Trigonal Au4InGe from first principles

This crystal was built from Au4InSn (R3; itself made from Au5Sn by substitution) by replacing Sn by Ge.

How was it computed?
VASP relaxed the cell in r2SCAN, with PBE PAW potentials (Ge_d, In_d, Au), a 500 eV cutoff, Gaussian smearing of 0.1 eV. A copy was also relaxed with PBEsol (VASP) and the machine-learned potential PET-OMAD-S.

Computing times, on virtual CPUs of a shared server
Method | k-points | One run
r2SCAN (VASP) | 9×9×9 | 54 s on 16 CPUs
PBEsol (VASP) | 9×9×9 | 4.8 min on 1 CPU
PET-OMAD-S | n/a | under 1 s on 1 CPU
One run is the wall time to compute the 6-atom cell from scratch, at fixed geometry with those k-points, plus any analysis of its bands, orbitals and charges, which differs between methods.

A machine-learned potential finds that this structure, once disturbed, distorts and gains at least 32 meV per atom. The density of states is a broadened average over interpolated bands, and can be 20% or more from the value at the Fermi level itself.

What does the calculation predict?
Property | r2SCAN | PBEsol | PET-OMAD-S
Formation energy (eV/atom) | n/a | −0.011 | −0.014
Volume per atom (Å³) | 19.22 | 18.47 | 17.91
Bulk modulus (GPa) | n/a | n/a | 118
Density of states at E_F (states/eV per atom) | 0.34 | 0.34 | n/a

It has no band gap in r2SCAN.

What is known of its stability?
At 0 K, PET-OMAD-S finds no imaginary vibration in a supercell of 48 atoms.

Where are the atoms?
The crystal is trigonal (R3). Its primitive cell in extended XYZ format, in Å:
6
Lattice="2.7317 1.5772 4.4621 -2.7317 1.5772 4.4621 0 -3.1543 4.4621" pbc="T T T"
In 0 0 4.132
Ge 0 0 0.531
Au -1.674 -0.248 6.642
Au 0.622 1.574 6.642
Au 1.052 -1.325 6.642
Au 0 0 8.875